VW2CN2 (Cm)

The starting structure is that of WN (P-6m2), with 1/3 of the W replaced by V and 1/3 of the N replaced by C in one ordered arrangement.

Method
We optimised the atoms and lattice with plane-wave PBEsol in Quantum ESPRESSO, keeping the symmetry. For comparison we relaxed it with the machine-learned potential PET-MAD-S 1.6.

Computing times, on virtual CPUs of a shared server
Method | k-points | One run
PBEsol (Quantum ESPRESSO) | 15×15×7 | 3.4 min on 8 CPUs
r2SCAN (VASP) | 15×15×7 | not given
PET-MAD-S 1.6 | n/a | under 1 s on 1 CPU
One run is the wall time to compute the 6-atom cell from scratch, at fixed geometry with those k-points, plus any analysis of its bands, orbitals and charges, which differs between methods.

The density of states is a broadened average over interpolated bands, and can be 20% or more from the value at the Fermi level itself. The formation energy's elemental references include diamond-cubic C.

Structure
The crystal is monoclinic (Cm). Its primitive cell in fractional coordinates:
a, b, c = 3.96, 3.96, 5.622 Å; α, β, γ = 101.48°, 101.48°, 42.04°
C 0.4455 0.4455 0.1127
N 0.7773 0.7773 0.4467
N 0.1097 0.1097 0.7727
V 0.4998 0.4998 0.5001
W 0.1683 0.1683 0.1719
W 0.8329 0.8329 0.8292

Properties
Formation energy (eV/atom): PBEsol gives −0.705, PET-MAD-S 1.6 gives −0.619
Volume per atom (Å³): PBEsol gives 9.61, PET-MAD-S 1.6 gives 9.79
Bulk modulus (GPa): PET-MAD-S 1.6 gives 304
Density of states at E_F (states/eV per atom): PBEsol gives 0.34

It has no band gap in PBEsol, and the states at the Fermi level are mainly V d and W d.

Stability
At 0 K, PET-MAD-S 1.6 finds no imaginary vibration in a supercell of 48 atoms.